Relaxed structures: PtCu

In PtCu, one Pt atom in 16 was replaced by Mg, Ti or Mo. All runs used one cell of 32 atoms, in which the atoms and the lattice relaxed.

Mg substituting for Pt in PtCu (R-3m), 1 in 16, relaxed in r2SCAN:
{"group": "R-3m", "cell": {"a": 10.903, "c": 12.718}, "sites": [["Cu", "3b", 0, 0, 0.5], ["Cu", "9d", 0, 0.5, 0.5], ["Cu", "18g", 0, 0.2504, 0.5], ["Cu", "18h", 0.084, 0.168, 0.168], ["Mg", "3a", 0, 0, 0], ["Pt", "9e", 0, 0.5, 0], ["Pt", "18f", 0, 0.2485, 0], ["Pt", "18h", 0.0838, 0.1675, 0.6665]]}

Mg substituting for Pt in PtCu (R-3m), 1 in 16, relaxed in PBEsol:
{"group": "R-3m", "cell": {"a": 10.831, "c": 12.691}, "sites": [["Cu", "3b", 0, 0, 0.5], ["Cu", "9d", 0, 0.5, 0.5], ["Cu", "18g", 0, 0.2501, 0.5], ["Cu", "18h", 0.0842, 0.1684, 0.1678], ["Mg", "3a", 0, 0, 0], ["Pt", "9e", 0, 0.5, 0], ["Pt", "18f", 0, 0.249, 0], ["Pt", "18h", 0.0837, 0.1674, 0.6667]]}

Mg substituting for Pt in PtCu (R-3m), 1 in 16, relaxed in HSE06:
{"group": "R-3m", "cell": {"a": 10.879, "c": 12.906}, "sites": [["Cu", "3b", 0, 0, 0.5], ["Cu", "9d", 0, 0.5, 0.5], ["Cu", "18g", 0, 0.2498, 0.5], ["Cu", "18h", 0.0846, 0.1692, 0.168], ["Mg", "3a", 0, 0, 0], ["Pt", "9e", 0, 0.5, 0], ["Pt", "18f", 0, 0.2492, 0], ["Pt", "18h", 0.0839, 0.1677, 0.6669]]}

Mg substituting for Pt in PtCu (R-3m), 1 in 16, relaxed in HISS:
{"group": "R-3m", "cell": {"a": 10.817, "c": 12.979}, "sites": [["Cu", "3b", 0, 0, 0.5], ["Cu", "9d", 0, 0.5, 0.5], ["Cu", "18g", 0, 0.2495, 0.5], ["Cu", "18h", 0.0847, 0.1693, 0.168], ["Mg", "3a", 0, 0, 0], ["Pt", "9e", 0, 0.5, 0], ["Pt", "18f", 0, 0.2495, 0], ["Pt", "18h", 0.0841, 0.1682, 0.6671]]}

Ti substituting for Pt in PtCu (R-3m), 1 in 16, relaxed in r2SCAN:
{"group": "R-3m", "cell": {"a": 10.893, "c": 12.724}, "sites": [["Cu", "3b", 0, 0, 0.5], ["Cu", "9d", 0, 0.5, 0.5], ["Cu", "18g", 0, 0.2526, 0.5], ["Cu", "18h", 0.082, 0.1639, 0.1693], ["Pt", "9e", 0, 0.5, 0], ["Pt", "18f", 0, 0.2451, 0], ["Pt", "18h", 0.0841, 0.1682, 0.6648], ["Ti", "3a", 0, 0, 0]]}

Ti substituting for Pt in PtCu (R-3m), 1 in 16, relaxed in PBEsol:
{"group": "R-3m", "cell": {"a": 10.818, "c": 12.696}, "sites": [["Cu", "3b", 0, 0, 0.5], ["Cu", "9d", 0, 0.5, 0.5], ["Cu", "18g", 0, 0.2522, 0.5], ["Cu", "18h", 0.0822, 0.1644, 0.1688], ["Pt", "9e", 0, 0.5, 0], ["Pt", "18f", 0, 0.2455, 0], ["Pt", "18h", 0.084, 0.168, 0.6652], ["Ti", "3a", 0, 0, 0]]}

Ti substituting for Pt in PtCu (R-3m), 1 in 16, relaxed in HSE06:
{"group": "R-3m", "cell": {"a": 10.863, "c": 12.913}, "sites": [["Cu", "3b", 0, 0, 0.5], ["Cu", "9d", 0, 0.5, 0.5], ["Cu", "18g", 0, 0.2517, 0.5], ["Cu", "18h", 0.0827, 0.1655, 0.1695], ["Pt", "9e", 0, 0.5, 0], ["Pt", "18f", 0, 0.2448, 0], ["Pt", "18h", 0.0842, 0.1684, 0.6655], ["Ti", "3a", 0, 0, 0]]}

Ti substituting for Pt in PtCu (R-3m), 1 in 16, relaxed in HISS:
{"group": "R-3m", "cell": {"a": 10.805, "c": 12.974}, "sites": [["Cu", "3b", 0, 0, 0.5], ["Cu", "9d", 0, 0.5, 0.5], ["Cu", "18g", 0, 0.2512, 0.5], ["Cu", "18h", 0.0829, 0.1658, 0.1695], ["Pt", "9e", 0, 0.5, 0], ["Pt", "18f", 0, 0.2449, 0], ["Pt", "18h", 0.0842, 0.1684, 0.6657], ["Ti", "3a", 0, 0, 0]]}

Mo substituting for Pt in PtCu (R-3m), 1 in 16, relaxed in r2SCAN:
{"group": "R-3m", "cell": {"a": 10.885, "c": 12.751}, "sites": [["Cu", "3b", 0, 0, 0.5], ["Cu", "9d", 0, 0.5, 0.5], ["Cu", "18g", 0, 0.253, 0.5], ["Cu", "18h", 0.0814, 0.1628, 0.1688], ["Mo", "3a", 0, 0, 0], ["Pt", "9e", 0, 0.5, 0], ["Pt", "18f", 0, 0.2459, 0], ["Pt", "18h", 0.0838, 0.1677, 0.6644]]}

Mo substituting for Pt in PtCu (R-3m), 1 in 16, relaxed in PBEsol:
{"group": "R-3m", "cell": {"a": 10.816, "c": 12.712}, "sites": [["Cu", "3b", 0, 0, 0.5], ["Cu", "9d", 0, 0.5, 0.5], ["Cu", "18g", 0, 0.2526, 0.5], ["Cu", "18h", 0.0817, 0.1633, 0.1685], ["Mo", "3a", 0, 0, 0], ["Pt", "9e", 0, 0.5, 0], ["Pt", "18f", 0, 0.2462, 0], ["Pt", "18h", 0.0838, 0.1675, 0.6647]]}

Mo substituting for Pt in PtCu (R-3m), 1 in 16, relaxed in HSE06:
{"group": "R-3m", "cell": {"a": 10.848, "c": 12.95}, "sites": [["Cu", "3b", 0, 0, 0.5], ["Cu", "9d", 0, 0.5, 0.5], ["Cu", "18g", 0, 0.2524, 0.5], ["Cu", "18h", 0.0819, 0.1637, 0.169], ["Mo", "3a", 0, 0, 0], ["Pt", "9e", 0, 0.5, 0], ["Pt", "18f", 0, 0.2456, 0], ["Pt", "18h", 0.0839, 0.1677, 0.6646]]}

Mo substituting for Pt in PtCu (R-3m), 1 in 16, relaxed in HISS:
{"group": "R-3m", "cell": {"a": 10.797, "c": 12.996}, "sites": [["Cu", "3b", 0, 0, 0.5], ["Cu", "9d", 0, 0.5, 0.5], ["Cu", "18g", 0, 0.2521, 0.5], ["Cu", "18h", 0.0822, 0.1644, 0.1691], ["Mo", "3a", 0, 0, 0], ["Pt", "9e", 0, 0.5, 0], ["Pt", "18f", 0, 0.2456, 0], ["Pt", "18h", 0.0838, 0.1677, 0.6647]]}
